Ta4NiP (P4/mcc)

The starting structure is Materials Project mp-1103001.

VASP relaxed the atoms and the lattice in PBE, with PBE PAW potentials (P, Ni_pv, Ta_pv), a 520 eV cutoff, Gaussian smearing of 0.1 eV and 4×4×5 k-points along the computed cell's own vectors. The spins are collinear and spin–orbit coupling is left out, so no moment has an orbital part. An atom's moment is the part within a sphere round it, so the atoms' moments needn't add up to the cell's.

Computing times, on virtual CPUs of a shared Intel Xeon server
Method | k-points | Work | Runs | Total CPU time
PBE (VASP) | 4×4×5 | 1 cell of 12 atoms, relaxed | 7 | 4.2 h
A total includes any relaxation, mostly from another method's geometry, and further runs for band edges, spin states, other properties or references, whose cells and meshes can differ.

The PBE formation energy is against the pure elements, each relaxed by the same method, and has no fitted corrections. In a test on known compounds, such values lay typically 0.05 eV per atom from measured enthalpies, and over 0.18 in one case of ten. It doesn't show whether the crystal is stable against other compounds.

Property | Method and value
Net spin moment of the 12-atom cell | PBE gives 0.00 μB
Formation energy | PBE gives −0.465 eV/atom
Volume | PBE gives 15.66 Å³ per atom

In PBE the state given has no atom with a moment of 0.1 μB or more, and no gap or one of under 0.1 eV. Its spins started with sizes of 1.5 μB on Ni. The crystal was first relaxed from a start with parallel spins, and two other patterns of signs were then tried at that geometry. Both ended with much the same moments as the first. An order that wasn't tried may lie lower. The relaxation kept the symmetry of the atoms and their starting spins. Any distortions of under 0.02 Å were then averaged out.

The crystal is tetragonal, P4/mcc (No. 124), with a = 6.156 Å, c = 4.958 Å. These and the sites are of the conventional cell, and the computed one has 12 atoms.

Element | Site | Position | Spin moment in PBE (μB)
P | 2c | 1/2, 1/2, 1/4 | 0.00
Ni | 2a | 0, 0, 1/4 | 0.00
Ta | 8m | 0.3373, 0.1613, 0 | 0.00